Relaxed structures: KFe2As2

In KFe2As2, one Fe atom in 10 was replaced by Mn, Co or Zn. All runs used one cell of 25 atoms, in which the atoms and the lattice relaxed.

Mn substituting for Fe in KFe2As2 (I4/mmm), 1 in 10, spin-polarized, relaxed in PBEsol (VASP):
{"group": "I-4", "cell": {"a": 8.284, "c": 13.842}, "sites": [["As", "4e", 0, 0, 0.3483], ["As", "8g", 0.1019, 0.7022, 0.1495], ["As", "8g", 0.1043, 0.7057, 0.8511], ["Fe", "2c", 0, 0.5, 0.25], ["Fe", "8g", 0.0988, 0.2007, 0.7506], ["Fe", "8g", 0.0997, 0.2026, 0.2497], ["K", "2a", 0, 0, 0], ["K", "8g", 0.0976, 0.6996, 0.5003], ["Mn", "2d", 0, 0.5, 0.75]]}

Co substituting for Fe in KFe2As2 (I4/mmm), 1 in 10, spin-polarized, relaxed in PBEsol (VASP):
{"group": "I-4", "cell": {"a": 8.305, "c": 13.698}, "sites": [["As", "4e", 0, 0, 0.3487], ["As", "8g", 0.1005, 0.7021, 0.1488], ["As", "8g", 0.1018, 0.6996, 0.8475], ["Co", "2d", 0, 0.5, 0.75], ["Fe", "2c", 0, 0.5, 0.25], ["Fe", "8g", 0.0991, 0.2033, 0.2504], ["Fe", "8g", 0.0996, 0.1988, 0.7511], ["K", "2a", 0, 0, 0], ["K", "8g", 0.0993, 0.6998, 0.5004]]}

Zn substituting for Fe in KFe2As2 (I4/mmm), 1 in 10, spin-polarized, relaxed in PBEsol (VASP):
{"group": "I-4", "cell": {"a": 8.347, "c": 13.784}, "sites": [["As", "4e", 0, 0, 0.347], ["As", "8g", 0.1055, 0.7031, 0.1497], ["As", "8g", 0.1093, 0.7174, 0.8509], ["Fe", "2c", 0, 0.5, 0.25], ["Fe", "8g", 0.0941, 0.2044, 0.2503], ["Fe", "8g", 0.0994, 0.2027, 0.7505], ["K", "2a", 0, 0, 0], ["K", "8g", 0.0949, 0.6985, 0.5015], ["Zn", "2d", 0, 0.5, 0.75]]}
